Hf4Pt4InGaSb2 (I-4)

This crystal was modelled from Hf2Pt2InSb (I-42d) by replacing 50% of the In by Al in an ordered pattern, then replacing Al by Ga.

Method
Structure relaxed by HSE06 in the program VASP. Relaxed separately: r2SCAN (VASP), the machine-learned potential PET-OMat-S and PBEsol (VASP).

Computing times, on virtual CPUs of a shared Intel Xeon server
Method | k-points | One run
HSE06 (VASP) | 2×2×2 | 7.1 min on 12 CPUs
PBEsol (VASP) | 6×6×6 | 3.2 min on 4 CPUs
r2SCAN (VASP) | 6×6×6 | 2.6 min on 8 CPUs
PET-OMat-S | n/a | under 1 s on 1 CPU
One run is the wall time to compute the 12-atom cell from scratch, at fixed geometry with those k-points, plus any analysis of its bands, orbitals and charges, which differs between methods. Semilocal runs correct the energies, forces and stresses of HSE06 (VASP) for a coarse k-mesh, and a single run's time leaves them out.

Spin-orbit coupling is left out of the properties listed below, though the crystal holds Pt and Sb. Optical values are for the mean permittivity over polarisations, from direct transitions, broadened by 0.1 eV or more, and lack excitons, local fields and phonons. They have a k-mesh of their own (8×8×8), which can leave them a few per cent off. For HSE06 they come from its own bands, often on a coarser mesh. The onset of absorption is not the band gap. In tests on known crystals, it was typically 23% too low in PBEsol and 8% too low in r2SCAN, but 9% too high with the hybrid HSE06. In tests on transparent crystals, the index at 589 nm was typically 11% too high in PBEsol and 6% too high in r2SCAN, and 3 or 4% off with the hybrid HSE06. In tests on known crystals, the index and extinction at 193 nm were typically 0.1 off, and at times 0.6. A method whose gap is too narrow can find absorption in a crystal that is really transparent at that wavelength. The HSE06 k-mesh is coarse, which can put its gap about 0.1 eV off.

Properties
Property | HSE06 | r2SCAN | PET-OMat-S | PBEsol
Band gap (eV) | 1.28 | 1.06 | n/a | 0.93
Formation energy (eV/atom) | −1.149 | −1.072 | −0.926 | −0.950
Volume per atom (Å³) | 20.63 | 20.79 | 21.15 | 20.45
Onset of strong absorption (10 per μm), in eV | 2.28 | 1.97 | n/a | 1.78
Reflectance at 589 nm (%) | 40.8 | 47.2 | n/a | 51.3
Refractive index at 589 nm | 4.52 | 5.27 | n/a | 5.68
Extinction coefficient at 193 nm | 1.88 | 2.47 | n/a | 2.69
Bulk modulus (GPa) | n/a | n/a | 138 | n/a
Harmonic-mean electron mass (m_e) | n/a | 0.775 | n/a | 0.765
Harmonic-mean hole mass (m_e) | n/a | 0.41 | n/a | 0.42

In HSE06 the gap is direct; the valence edge is mainly Hf d and Pt p; the conduction edge is mainly Pt d and Hf d.

Stability
At 0 K, PET-OMat-S finds no imaginary vibration at the zone centre.

Structure
Tetragonal, I-4 (No. 82), with a = 6.274 Å, c = 12.576 Å
Ga 2c (0, 1/2, 1/4)
In 2a (0, 0, 0)
Sb 2d (1/2, 0, 1/4), 2b (0, 0, 1/2)
Hf 4f (0, 1/2, 0.0065), 4e (0, 0, 0.2452)
Pt 8g (0.245, 0.248, 0.3727)